Trigonal Hg3S2Se from first principles

Hg3S2Se was derived from Cd3S2Se (P31m; itself made from CdS by substitution) by replacing Cd by Hg.

How was it computed?
PBEsol: plane-wave DFT (VASP), gave the structure
PET-OMat-S: machine-learned potential, relaxed for itself

Computing times, on virtual CPUs of a shared server
Method | k-points | One run
PBEsol (VASP) | 4×4×4 | 2.9 min on 1 CPU
PET-OMat-S | n/a | under 1 s on 1 CPU
One run is the wall time to compute the 12-atom cell from scratch, at fixed geometry with those k-points, plus any analysis of its bands, orbitals and charges, which differs between methods.

The formation energy's elemental references include the S8 molecule.

Where are the atoms?
Trigonal, P31m (No. 157), with a = 7.315 Å, c = 6.904 Å
S 3c (0, 0.6700, 0.878), 1a (0, 0, 0.375)
Se 2b (1/3, 2/3, 0.374)
Hg 3c (0, 0.6765, 0.508), 2b (1/3, 2/3, 0.987), 1a (0, 0, 0.005)

What does the calculation predict?
Formation energy (eV/atom): PBEsol gives −0.176, PET-OMat-S gives −0.143
Volume per atom (Å³): PBEsol gives 26.66, PET-OMat-S gives 28.25
Bulk modulus (GPa): PET-OMat-S gives 45

It has no band gap in PBEsol. In GPAW, PBEsol gives a formation energy of −0.220 eV/atom.

What is known of its stability?
At 0 K, PET-OMat-S finds no imaginary vibration at the zone centre.